Relaxed structures: Mg2SiGeO6

One point defect at a time was put into Mg2SiGeO6: O vacancy (next to 2 Ge, 1 Mg and 1 Si); Mg vacancy (6-fold site); O interstitial. The perfect cell has 30 atoms. Its lattice was held, and the atoms relaxed.

A neutral O vacancy (next to 2 Ge, 1 Mg and 1 Si) in Mg2SiGeO6 (Cm), 30-atom cell, relaxed in PBE (VASP):
29
Lattice="-1.4567 0 6.2702 -5.5111 -4.3659 0.229 5.5111 -4.3659 -0.229" pbc="T T T"
O 2.144 -6.253 0.823
Mg 3.854 -4.311 0.935
Mg -1.493 -2.803 0.893
O -3.665 -4.481 1.148
O 1.749 -2.832 1.063
O -0.413 -7.25 1.276
Mg -1.603 -5.733 1.269
O -0.366 -4.266 1.46
O -0.437 -1.385 1.729
Si 1.111 -7.21 1.818
Si -4.267 -5.729 2.247
Si 1.098 -4.2 2.216
O 2.893 -4.342 2.735
O 0.954 -5.823 2.957
O -2.614 -5.81 3.063
O -4.413 -4.18 3.327
O 0.952 -2.884 3.33
Ge -1.98 -1.819 3.528
Ge 2.777 -3.038 4.237
Ge -2.703 -4.473 4.447
O -1.034 -7.249 4.794
O -1.002 -4.388 4.828
O -1.002 -1.412 4.924
Mg 0.397 -5.849 4.951
O 1.846 -4.218 5.33
Mg 0.187 -2.928 5.319
Mg -5.305 -4.296 5.408
O -3.528 -3.134 5.37
O -3.464 -5.847 5.494

A neutral Mg vacancy (6-fold site) in Mg2SiGeO6 (Cm), 30-atom cell, spin-polarized, relaxed in PBE (VASP):
29
Lattice="-1.4567 0 6.2702 -5.5111 -4.3659 0.229 5.5111 -4.3659 -0.229" pbc="T T T"
O 1.91 -5.832 0.905
Mg 4.014 -4.366 0.87
O 1.91 -2.899 0.905
Mg -1.547 -5.818 1.185
Mg -1.547 -2.914 1.185
O -3.532 -4.366 1.254
O -0.282 -7.276 1.408
O -0.299 -4.366 1.402
O -0.282 -1.456 1.408
Si 1.259 -4.366 1.922
Si 1.275 -7.277 1.969
Si 1.275 -1.455 1.969
O 2.948 -4.366 2.705
O -2.535 -5.848 3
O -2.535 -2.884 3
O 0.997 -5.834 3.167
O 0.997 -2.898 3.167
O -4.467 -4.366 3.385
Ge -2.744 -7.299 4.269
Ge -2.744 -1.433 4.269
Ge -2.805 -4.366 4.396
O -1.093 -7.46 4.911
O -1.076 -4.366 4.856
O -1.093 -1.272 4.911
Mg 0.141 -5.942 5.121
Mg 0.141 -2.79 5.121
O 1.995 -4.366 5.157
O -3.381 -5.901 5.436
O -3.381 -2.831 5.436

A neutral O interstitial in Mg2SiGeO6 (Cm), 30-atom cell, relaxed in PBE (VASP):
31
Lattice="-1.4567 0 6.2702 -5.5111 -4.3659 0.229 5.5111 -4.3659 -0.229" pbc="T T T"
O -3.558 -5.103 0.908
O -3.558 -3.64 0.908
O 1.794 -5.71 0.969
Mg 3.909 -4.372 0.998
O 1.794 -3.033 0.969
Mg -1.592 -5.837 1.136
Mg -1.592 -2.906 1.136
O -0.398 -7.268 1.488
O -0.426 -4.372 1.496
O -0.397 -1.475 1.487
Si 1.15 -7.131 2.018
Si 1.148 -4.372 1.988
Si 1.15 -1.613 2.018
O 2.893 -4.372 2.798
O -2.593 -5.887 2.98
O -2.593 -2.856 2.98
O 0.933 -5.806 3.221
O 0.933 -2.937 3.221
O -4.475 -4.372 3.281
Ge -2.7 -4.371 4.204
Ge -2.734 -7.288 4.308
Ge -2.734 -1.455 4.308
O -1.08 -7.287 4.827
O -1.08 -1.456 4.827
O -1.092 -4.372 4.851
Mg 0.108 -5.829 5.184
Mg -5.371 -4.372 5.175
O 2.005 -4.372 5.231
Mg 0.108 -2.914 5.184
O -3.461 -5.846 5.358
O -3.461 -2.897 5.358
